Zn2SeTe (I-42d)

The starting structure is a calculated one from the Alexandria database (agm002904349).

How was it computed?
Structure relaxed by r2SCAN in our DFT code. Also run on that structure: the hybrid HSE06 (VASP) and LDA+U (VASP; U = 7.5 eV on Zn d). Relaxed separately: PBEsol (our DFT code).

Computing times, on virtual CPUs of a shared AMD EPYC server
Method | k-points | One run
r2SCAN (our DFT code) | 6×6×6 | 1.7 min on 1 CPU
PBEsol (our DFT code) | 6×6×6 | 58 s on 1 CPU
LDA+U (VASP) | 6×6×6 | not given
r2SCAN+D3(BJ)+SOC (our DFT code) | 6×6×6 | 3 min on 2 CPUs
HSE06 (VASP) | 3×3×3 | not given
DSH (VASP) | 3×3×3 | not given
One run is the wall time to compute the 8-atom cell from scratch, at fixed geometry with those k-points, plus any analysis of its bands, orbitals and charges, which differs between methods. One run of DSH (VASP) leaves out the run for its permittivity.

Spin-orbit coupling is left out of the properties listed below, though the crystal holds Te.

Where are the atoms?
The crystal is tetragonal (I-42d). Its primitive cell in extended XYZ format, in Å:
8
Lattice="-2.9449 2.9449 5.8855 2.9449 -2.9449 5.8855 2.9449 2.9449 -5.8855" pbc="T T T"
Zn 1.472 1.332 4.414
Zn 4.277 1.472 1.471
Zn 1.472 1.612 -1.471
Zn -1.332 1.472 7.357
Se 2.945 0 2.943
Se 0 0 5.886
Te 0 2.945 2.943
Te 0 0 0

Zn has 2 Se at 2.47 and 2 Te at 2.63 Å.

What does the calculation predict?
Property | Method and value
Band gap (eV) | r2SCAN gives 1.73, HSE06 gives 2.21, PBEsol gives 1.16, LDA+U gives 1.30
Formation energy (eV/atom) | r2SCAN gives −0.691, PBEsol gives −0.523
Volume per atom (Å³) | r2SCAN gives 25.52, PBEsol gives 25.00
Mean static permittivity | r2SCAN gives 10.2
Harmonic-mean electron mass (m_e) | r2SCAN gives 0.116, LDA+U gives 0.094
Harmonic-mean hole mass (m_e) | r2SCAN gives 0.30, LDA+U gives 0.25
Mean electronic permittivity | r2SCAN gives 7.21

In r2SCAN the gap is direct; the valence edge is mainly Te p and Se p.

What is known of its stability?
At 0 K, r2SCAN finds no imaginary vibration at the zone centre.